Relaxed structures: Cs2O8IBr

In Cs2O8IBr, every Cs atom was replaced by Li, Na, K or Rb. Each began in the structure of Cs2O8IBr, and the atoms and the lattice relaxed within its symmetry.

Cs2O8IBr (I-4m2), relaxed in LDA (SIESTA):
{"group": "I-4m2", "cell": {"a": 5.535, "c": 14.463}, "sites": [["Br", "2d", 0, 0.5, 0.75], ["Cs", "2b", 0, 0, 0.5], ["Cs", "2c", 0, 0.5, 0.25], ["I", "2a", 0, 0, 0], ["O", "8i", 0, 0.2532, 0.6852], ["O", "8i", 0, 0.2766, 0.0697]]}

Li2O8IBr (I-4m2), unstable to distortion according to a learned potential, relaxed in PBEsol (VASP):
{"group": "I-4m2", "cell": {"a": 6.015, "c": 9.048}, "sites": [["Br", "2d", 0, 0.5, 0.75], ["I", "2a", 0, 0, 0], ["Li", "2b", 0, 0, 0.5], ["Li", "2c", 0, 0.5, 0.25], ["O", "8i", 0, 0.2424, 0.1122], ["O", "8i", 0, 0.2779, 0.6462]]}

Na2O8IBr (I-4m2), unstable to distortion according to a learned potential, relaxed in PBEsol (VASP):
{"group": "I-4m2", "cell": {"a": 5.725, "c": 11.51}, "sites": [["Br", "2d", 0, 0.5, 0.75], ["I", "2a", 0, 0, 0], ["Na", "2b", 0, 0, 0.5], ["Na", "2c", 0, 0.5, 0.25], ["O", "8i", 0, 0.2594, 0.0855], ["O", "8i", 0, 0.2645, 0.6694]]}

Na2O8IBr (I-4m2), unstable to distortion according to a learned potential, relaxed in HSE06 (VASP):
{"group": "I-4m2", "cell": {"a": 5.867, "c": 11.215}, "sites": [["Br", "2d", 0, 0.5, 0.75], ["I", "2a", 0, 0, 0], ["Na", "2b", 0, 0, 0.5], ["Na", "2c", 0, 0.5, 0.25], ["O", "8i", 0, 0.2472, 0.0877], ["O", "8i", 0, 0.2747, 0.668]]}

Na2O8IBr (I-4m2), unstable to distortion according to a learned potential, relaxed in LDA (SIESTA):
{"group": "I-4m2", "cell": {"a": 5.487, "c": 11.497}, "sites": [["Br", "2d", 0, 0.5, 0.75], ["I", "2a", 0, 0, 0], ["Na", "2b", 0, 0, 0.5], ["Na", "2c", 0, 0.5, 0.25], ["O", "8i", 0, 0.2497, 0.6705], ["O", "8i", 0, 0.2841, 0.0828]]}

K2O8IBr (I-4m2), unstable to distortion according to a learned potential, relaxed in PBEsol (VASP):
{"group": "I-4m2", "cell": {"a": 5.675, "c": 13.388}, "sites": [["Br", "2d", 0, 0.5, 0.75], ["I", "2a", 0, 0, 0], ["K", "2b", 0, 0, 0.5], ["K", "2c", 0, 0.5, 0.25], ["O", "8i", 0, 0.2618, 0.6807], ["O", "8i", 0, 0.2621, 0.0738]]}

K2O8IBr (I-4m2), unstable to distortion according to a learned potential, relaxed in HSE06 (VASP):
{"group": "I-4m2", "cell": {"a": 5.769, "c": 13.393}, "sites": [["Br", "2d", 0, 0.5, 0.75], ["I", "2a", 0, 0, 0], ["K", "2b", 0, 0, 0.5], ["K", "2c", 0, 0.5, 0.25], ["O", "8i", 0, 0.2524, 0.0733], ["O", "8i", 0, 0.2699, 0.6815]]}

K2O8IBr (I-4m2), unstable to distortion according to a learned potential, relaxed in LDA (SIESTA):
{"group": "I-4m2", "cell": {"a": 5.401, "c": 13.213}, "sites": [["Br", "2d", 0, 0.5, 0.75], ["I", "2a", 0, 0, 0], ["K", "2b", 0, 0, 0.5], ["K", "2c", 0, 0.5, 0.25], ["O", "8i", 0, 0.2458, 0.6802], ["O", "8i", 0, 0.2848, 0.0748]]}

Rb2O8IBr (I-4m2), relaxed in PBEsol (VASP):
{"group": "I-4m2", "cell": {"a": 5.726, "c": 14.044}, "sites": [["Br", "2d", 0, 0.5, 0.75], ["I", "2a", 0, 0, 0], ["O", "8i", 0, 0.2595, 0.0706], ["O", "8i", 0, 0.264, 0.6838], ["Rb", "2b", 0, 0, 0.5], ["Rb", "2c", 0, 0.5, 0.25]]}

Rb2O8IBr (I-4m2), relaxed in LDA (SIESTA):
{"group": "I-4m2", "cell": {"a": 5.432, "c": 13.87}, "sites": [["Br", "2d", 0, 0.5, 0.75], ["I", "2a", 0, 0, 0], ["O", "8i", 0, 0.2477, 0.6831], ["O", "8i", 0, 0.2823, 0.0719], ["Rb", "2b", 0, 0, 0.5], ["Rb", "2c", 0, 0.5, 0.25]]}

Rb2O8IBr (I-4m2), held on the lattice of Cs2O8IBr, relaxed in r2SCAN (VASP):
{"group": "I-4m2", "cell": {"a": 5.868, "c": 14.736}, "sites": [["Br", "2d", 0, 0.5, 0.75], ["I", "2a", 0, 0, 0], ["O", "8i", 0, 0.2511, 0.0675], ["O", "8i", 0, 0.2708, 0.6869], ["Rb", "2b", 0, 0, 0.5], ["Rb", "2c", 0, 0.5, 0.25]]}

Rb2O8IBr (I-4m2), held on the lattice of Cs2O8IBr, relaxed in PBEsol (VASP):
{"group": "I-4m2", "cell": {"a": 5.851, "c": 14.71}, "sites": [["Br", "2d", 0, 0.5, 0.75], ["I", "2a", 0, 0, 0], ["O", "8i", 0, 0.2541, 0.0678], ["O", "8i", 0, 0.2687, 0.6866], ["Rb", "2b", 0, 0, 0.5], ["Rb", "2c", 0, 0.5, 0.25]]}

Rb2O8IBr (I-4m2), held on the lattice of Cs2O8IBr, relaxed in HSE06 (VASP):
{"group": "I-4m2", "cell": {"a": 5.977, "c": 14.844}, "sites": [["Br", "2d", 0, 0.5, 0.75], ["I", "2a", 0, 0, 0], ["O", "8i", 0, 0.2439, 0.0666], ["O", "8i", 0, 0.2776, 0.688], ["Rb", "2b", 0, 0, 0.5], ["Rb", "2c", 0, 0.5, 0.25]]}

Rb2O8IBr (I-4m2), held on the lattice of Cs2O8IBr, relaxed in LDA (SIESTA):
{"group": "I-4m2", "cell": {"a": 5.534, "c": 14.461}, "sites": [["Br", "2d", 0, 0.5, 0.75], ["I", "2a", 0, 0, 0], ["O", "8i", 0, 0.2519, 0.6856], ["O", "8i", 0, 0.2781, 0.0693], ["Rb", "2b", 0, 0, 0.5], ["Rb", "2c", 0, 0.5, 0.25]]}
